Tetragonal MnFeCo3Pt3 from first principles

This crystal was modelled from MnFeCo3Ni3 (P4mm; itself made from Ni3Fe by substitution) by replacing Ni by Pt.

Method
PBE: plane-wave DFT (VASP), gave the structure
PET-OMat-S: machine-learned potential, relaxed for itself
r2SCAN: meta-GGA DFT (Quantum ESPRESSO), at the PBE geometry

Computing times, on virtual CPUs of a shared server
Method | k-points | One run
PBE (VASP) | 11×11×5 | not given
r2SCAN (Quantum ESPRESSO) | 11×11×5 | 26 min on 16 CPUs
PET-OMat-S | n/a | under 1 s on 1 CPU
One run is the wall time to compute the 8-atom cell from scratch, at fixed geometry with those k-points, plus any analysis of its bands, orbitals and charges, which differs between methods.

The density of states is a broadened average over interpolated bands, and can be 20% or more from the value at the Fermi level itself. The formation energy's elemental references include antiferromagnetic fcc Mn. The spins were started parallel, and another order may lie lower.

Properties
Formation energy (eV/atom): PBE gives −0.140, PET-OMat-S gives −0.149
Spin moment per atom (μB): PBE gives 1.51, r2SCAN gives 1.72
Volume per atom (Å³): PBE gives 13.22, PET-OMat-S gives 13.15
Bulk modulus (GPa): PET-OMat-S gives 163
Density of states at E_F (states/eV per atom): PBE gives 0.99, r2SCAN gives 0.68

It has no band gap in PBE, and the states at the Fermi level are mainly Co d and Pt d.

Stability
At 0 K, PET-OMat-S finds no imaginary vibration in a supercell of 32 atoms.

Structure
{"space_group": "P4mm (No. 99)", "abc_angstrom": [3.806, 3.806, 7.302], "angles": [90, 90, 90], "sites": [["Mn", "1a", 0, 0, 0.4821], ["Fe", "1a", 0, 0, 0.0202], ["Co", "1b", 0.5, 0.5, 0.0197], ["Co", "2c", 0, 0.5, 0.2332], ["Pt", "1b", 0.5, 0.5, 0.4819], ["Pt", "2c", 0, 0.5, 0.7649]]}